Computed properties of CaAg4PSb (R3m)

This crystal was derived from SrAg4PSb (R3m; itself made from SrAg4Sb2 by substitution) by replacing Sr by Ca.

PBEsol: plane-wave DFT (VASP), gave the structure
PET-MAD-S 1.6: machine-learned potential, relaxed for itself

Computing times, on virtual CPUs of a shared server
Method | k-points | One run
PBEsol (VASP) | 10×10×10 | 74 s on 6 CPUs
r2SCAN (VASP) | 10×10×10 | 8.8 min on 4 CPUs
PET-MAD-S 1.6 | n/a | under 1 s on 1 CPU
One run is the wall time to compute the 7-atom cell from scratch, at fixed geometry with those k-points, plus any analysis of its bands, orbitals and charges, which differs between methods.

A machine-learned potential finds that this structure, once disturbed, distorts and gains at least 9 meV per atom. The density of states is a broadened average over interpolated bands, and can be 20% or more from the value at the Fermi level itself. The formation energy's elemental references include orthorhombic P.

Property | Method and value
Formation energy (eV/atom) | PBEsol gives −0.267, PET-MAD-S 1.6 gives −0.301
Volume per atom (Å³) | PBEsol gives 19.73, PET-MAD-S 1.6 gives 20.71
Bulk modulus (GPa) | PET-MAD-S 1.6 gives 61
Density of states at E_F (states/eV per atom) | PBEsol gives 0.16

It has no band gap in PBEsol.

At 0 K, PET-MAD-S 1.6 finds it unstable, with imaginary vibration in a supercell of 56 atoms (down to 31i cm⁻¹).

The crystal is trigonal (R3m). Its primitive cell in extended XYZ format, in Å:
7
Lattice="-2.2609 -3.916 0 -4.5219 0 0 0 -2.6107 -7.8013" pbc="T T T"
P -4.522 -2.611 -1.77
Ca -2.261 -3.916 -0.18
Ag -4.522 -2.611 -4.326
Ag -2.261 -3.916 -3.345
Ag -4.522 -5.221 -5.438
Ag -2.261 -1.305 -2.178
Sb -2.261 -3.916 -6.167